Trigonal AgLi2LaP2 from first principles

AgLi2LaP2 was modelled from NaLi2LaP2 (P-3m1) by replacing Na by Ag.

How was it computed?
HSE06: hybrid DFT (our DFT code), gave the structure
G0W0@PBE: many-body GW (VASP), at the HSE06 geometry
r2SCAN: meta-GGA DFT (our DFT code), relaxed for itself

Computing times, on virtual CPUs of a shared AMD EPYC server
Method | k-points | One run
HSE06 (our DFT code) | 7×7×4 | 32 s on 2 CPUs
HSE06 (VASP) | 4×4×3 | not given
r2SCAN (our DFT code) | 7×7×4 | 19 s on 1 CPU
MGGAC (VASP) | 7×7×4 | not given
SCAN (GPAW) | 7×7×4 | not given
SCAN0 (VASP) | 4×4×2 | not given
G0W0@PBE (VASP) | 4×4×2 | not given
evGW@r2SCAN (VASP) | 4×4×2 | not given
RPA@r2SCAN (VASP) | n/a | not given
One run is the wall time to compute the 6-atom cell from scratch, at fixed geometry with those k-points, plus any analysis of its bands, orbitals and charges, which differs between methods. Semilocal runs correct the energies, forces and stresses of HSE06 (VASP) for a coarse k-mesh, and a single run's time leaves them out. The RPA's time for a cell covers about twenty starts of its program, on the primitive cell and several k-meshes, which count as one run.

The G0W0@PBE gap is rough, as its basis and k-mesh aren't fully converged. The formation energy's elemental references include orthorhombic P.

What does the calculation predict?
Property | Method and value
Band gap (eV) | HSE06 gives 0.81, G0W0@PBE gives 0.54, r2SCAN gives 0.69
Formation energy (eV/atom) | HSE06 gives −0.930, r2SCAN gives −0.935
Volume per atom (Å³) | HSE06 gives 18.10, r2SCAN gives 18.23
Harmonic-mean electron mass (m_e) | r2SCAN gives 0.228

In HSE06 the gap is indirect. evGW@r2SCAN tends to overestimate gaps. The self-consistent evGW@r2SCAN in the program VASP gives a band gap of 0.75 eV. SCAN0 typically makes a semiconductor's gap 0.7 eV too wide. The hybrid SCAN0 in the program VASP disagrees on the band gap, giving 1.68 eV. LDA in the program VASP disagrees on the band gap, giving 0.14 eV.

What is known of its stability?
At 0 K, PBEsol in our DFT code finds no imaginary vibration at the zone centre. The RPA's numerical error is about 5 meV per atom in a crystal with a clear gap and 15 in one without, or at times three times that, so it doesn't resolve smaller differences. In RPA@r2SCAN (VASP), at the HSE06 geometry, this crystal's formation energy from the elements is −0.881 eV/atom.

Where are the atoms?
data_AgLi2LaP2
_symmetry_space_group_name_H-M 'P-3m1'
_symmetry_Int_Tables_number 164
_cell_length_a 4.27
_cell_length_b 4.27
_cell_length_c 6.879
_cell_angle_alpha 90
_cell_angle_beta 90
_cell_angle_gamma 120
loop_
_atom_site_label
_atom_site_fract_x
_atom_site_fract_y
_atom_site_fract_z
Li1 0.3333 0.6667 0.1409
Ag1 0 0 0
P1 0.6667 0.3333 0.2439
La1 0 0 0.5